Crystal record: Ta4Rh4Ga2BiSb (I-4)

This crystal was built from Nb2Co2GaSb (I-42d) by replacing 50% of the Sb by Bi in an ordered pattern, then replacing Co by Rh, then replacing Nb by Ta.

Method
Structure relaxed by HSE06 in our DFT code. Relaxed separately: r2SCAN (our DFT code) and the machine-learned potential PET-MAD-S 1.6.

Computing times, on virtual CPUs of a shared AMD EPYC server
Method | k-points | One run
HSE06 (our DFT code) | 3×3×3 | 65 s on 2 CPUs
r2SCAN (our DFT code) | 6×6×6 | 2.6 min on 1 CPU
r2SCAN+rVV10 (our DFT code) | 6×6×6 | 96 s on 1 CPU
TASK (VASP) | 6×6×6 | not given
B3LYP (our DFT code) | 3×3×3 | 89 s on 2 CPUs
PET-MAD-S 1.6 | n/a | under 1 s on 1 CPU
One run is the wall time to compute the 12-atom cell from scratch, at fixed geometry with those k-points, plus any analysis of its bands, orbitals and charges, which differs between methods. Semilocal runs correct the energies, forces and stresses of HSE06 (our DFT code) and B3LYP (our DFT code) for a coarse k-mesh, and a single run's time leaves them out.

Spin-orbit coupling is left out of the properties listed below, though the crystal holds Bi and Sb. The HSE06 k-mesh is coarse, which can put its gap about 0.05 eV off.

Properties
Band gap (eV): HSE06 gives 1.41, r2SCAN gives 0.99
Formation energy (eV/atom): HSE06 gives −0.602, r2SCAN gives −0.456, PET-MAD-S 1.6 gives −0.424
Volume per atom (Å³): HSE06 gives 18.61, r2SCAN gives 18.79, PET-MAD-S 1.6 gives 18.74
Bulk modulus (GPa): PET-MAD-S 1.6 gives 175
Harmonic-mean hole mass (m_e): r2SCAN gives 0.82
Shear modulus (GPa): PET-MAD-S 1.6 gives 74

In HSE06 the gap is direct. PBEsol in our DFT code disagrees on the harmonic-mean hole mass, giving 0.57 m_e.

Stability
At 0 K, HSE06 finds no imaginary vibration at the zone centre.

Structure
The crystal is tetragonal (I-4). Its primitive cell in extended XYZ format, in Å:
12
Lattice="-3.037 3.037 6.0531 3.037 -3.037 6.0531 3.037 3.037 -6.0531" pbc="T T T"
Rh 1.494 1.552 4.556
Rh 1.552 -1.494 7.55
Rh 1.543 1.485 -1.497
Rh 1.485 4.531 1.497
Ga 0 3.037 3.027
Ga 0 0 0
Ta 0 3.037 5.969
Ta 0 3.037 0.084
Ta 0 0 9.155
Ta 0 0 2.952
Bi 3.037 0 3.027
Sb 0 0 6.053